Relaxed structures: Zr3Ge4

Biaxial strain was applied to Zr3Ge4 in the (100) plane. Positive strain is tensile. The atoms and the rest of the lattice relaxed, so that the only stress is the imposed one.

Zr3Ge4 (Cmcm), -1% biaxial strain in the (100) plane, relaxed in r2SCAN (VASP):
{"group": "Cmcm", "cell": {"a": 3.805, "b": 9.958, "c": 13.726}, "sites": [["Ge", "4a", 0, 0, 0], ["Ge", "4c", 0, 0.1946, 0.25], ["Ge", "8f", 0, 0.3671, 0.1083], ["Zr", "4c", 0, 0.0743, 0.75], ["Zr", "8f", 0, 0.3466, 0.5991]]}

Zr3Ge4 (Cmcm), -1% biaxial strain in the (100) plane, relaxed in PBEsol (Quantum ESPRESSO):
{"group": "Cmcm", "cell": {"a": 3.768, "b": 9.886, "c": 13.589}, "sites": [["Ge", "4a", 0, 0, 0], ["Ge", "4c", 0, 0.1987, 0.25], ["Ge", "8f", 0, 0.3692, 0.1077], ["Zr", "4c", 0, 0.0706, 0.75], ["Zr", "8f", 0, 0.3443, 0.5994]]}

Zr3Ge4 (Cmcm), +1% biaxial strain in the (100) plane, relaxed in r2SCAN (VASP):
{"group": "Cmcm", "cell": {"a": 3.743, "b": 10.159, "c": 14.003}, "sites": [["Ge", "4a", 0, 0, 0], ["Ge", "4c", 0, 0.1915, 0.25], ["Ge", "8f", 0, 0.3656, 0.108], ["Zr", "4c", 0, 0.0769, 0.75], ["Zr", "8f", 0, 0.3485, 0.5993]]}

Zr3Ge4 (Cmcm), +1% biaxial strain in the (100) plane, relaxed in PBEsol (Quantum ESPRESSO):
{"group": "Cmcm", "cell": {"a": 3.703, "b": 10.086, "c": 13.864}, "sites": [["Ge", "4a", 0, 0, 0], ["Ge", "4c", 0, 0.1968, 0.25], ["Ge", "8f", 0, 0.3678, 0.1072], ["Zr", "4c", 0, 0.0722, 0.75], ["Zr", "8f", 0, 0.3462, 0.5997]]}

Zr3Ge4 (Cmcm), +2% biaxial strain in the (100) plane, relaxed in r2SCAN (VASP):
{"group": "Cmcm", "cell": {"a": 3.713, "b": 10.259, "c": 14.142}, "sites": [["Ge", "4a", 0, 0, 0], ["Ge", "4c", 0, 0.1893, 0.25], ["Ge", "8f", 0, 0.3648, 0.1077], ["Zr", "4c", 0, 0.0787, 0.75], ["Zr", "8f", 0, 0.3493, 0.5993]]}

Zr3Ge4 (Cmcm), +2% biaxial strain in the (100) plane, relaxed in PBEsol (Quantum ESPRESSO):
{"group": "Cmcm", "cell": {"a": 3.672, "b": 10.186, "c": 14.001}, "sites": [["Ge", "4a", 0, 0, 0], ["Ge", "4c", 0, 0.1954, 0.25], ["Ge", "8f", 0, 0.367, 0.107], ["Zr", "4c", 0, 0.0734, 0.75], ["Zr", "8f", 0, 0.3471, 0.5998]]}

Zr3Ge4 (Cmcm), +2% biaxial strain in the (100) plane, other dimensions held, relaxed in r2SCAN (VASP):
{"group": "Cmcm", "cell": {"a": 3.774, "b": 10.259, "c": 14.142}, "sites": [["Ge", "4a", 0, 0, 0], ["Ge", "4c", 0, 0.1873, 0.25], ["Ge", "8f", 0, 0.3636, 0.1082], ["Zr", "4c", 0, 0.0806, 0.75], ["Zr", "8f", 0, 0.3506, 0.5993]]}

Zr3Ge4 (Cmcm), +2% biaxial strain in the (100) plane, other dimensions held, relaxed in PBEsol (Quantum ESPRESSO):
{"group": "Cmcm", "cell": {"a": 3.735, "b": 10.186, "c": 14.001}, "sites": [["Ge", "4a", 0, 0, 0], ["Ge", "4c", 0, 0.1935, 0.25], ["Ge", "8f", 0, 0.366, 0.1074], ["Zr", "4c", 0, 0.0754, 0.75], ["Zr", "8f", 0, 0.3481, 0.5998]]}
